Computed properties of SrScPt2Zn (I-4m2)

The starting structure is a calculated one from the Alexandria database (agm005018012).

Method
The DFT code relaxed the cell in r2SCAN, with the DFT code's soft PAW datasets, plane waves to 500 eV, Gaussian smearing of 0.1 eV. A copy was also relaxed with the hybrid HSE06.

Computing times, on virtual CPUs of a shared Intel Xeon server
Method | k-points | One run
r2SCAN | 9×9×9 | 2.5 min on 1 CPU
r2SCAN+SOC | 9×9×9 | 2.2 min on 2 CPUs
HISS | 7×7×7 | 2.2 min on 4 CPUs
HSE06 | 7×7×7 | 2.2 min on 4 CPUs
One run is the wall time to compute the 5-atom cell from scratch, at fixed geometry with those k-points, plus any analysis of its bands, orbitals and charges, which differs between methods.

The plasma energy is the unscreened one, from the bands' slopes on the Fermi surface, which was sampled on a fine grid of its own, and not on the k-mesh. It is not the plasmon's energy, which is shifted by transitions between bands. Among metals that have been measured, Drude fits to optical data mostly come within 10% of such values for simple and noble metals. They are up to about 40% lower for transition metals and their compounds, and lower still for strongly correlated ones. The mean over directions is a root mean square. Spin-orbit coupling can matter with Pt: in tests on metals with 5d elements, it lowered the plasma energy by 5% typically and 17% at most. The resistivity is only the part that phonons cause in a perfect, ordered crystal, by the Boltzmann equation with harmonic phonons and no thermal expansion. In tests, half of 74 compounds measured 1.1 to 2 times r2SCAN's value, or 1.2 to 2.1 times PBEsol's, in part from their defects. A quarter measured more, carbides often several times as much, and a few about a third less than was computed. Spin-orbit coupling is left out, and can matter with Pt: in tests with Ta, W, Re, Ir and Pt, leaving it out put the resistivity 4 to 36% low. The mean over directions is the inverse of the mean conductivity, and is near a polycrystal's value. HSE06 tends to make a metal's bands too wide and its moments too large, so a GGA is often nearer to measurement.

Properties
Property | Method and value
Formation energy (eV/atom) | r2SCAN gives −0.970, HSE06 gives −0.963
Volume per atom (Å³) | r2SCAN gives 21.19, HSE06 gives 21.47
Resistivity from phonons at 300 K (mean over directions), in μΩ cm | r2SCAN gives 19.1
Drude plasma energy (mean over directions), in eV | r2SCAN gives 3.82

It has no band gap in r2SCAN. It has none in HISS or HSE06 either.

Stability
At 0 K, r2SCAN finds no imaginary vibration in a supercell of 135 atoms.

Structure
The crystal is tetragonal (I-4m2). Its primitive cell in fractional coordinates:
a, b, c = 4.211, 4.211, 6.676 Å; α, β, γ = 108.39°, 71.61°, 90°
Sc 0.25 0.25 0.5
Zn 0.75 0.75 0.5
Sr 0 0 0
Pt 0.3869 0.6131 0.2262
Pt 0.6131 0.3869 0.7738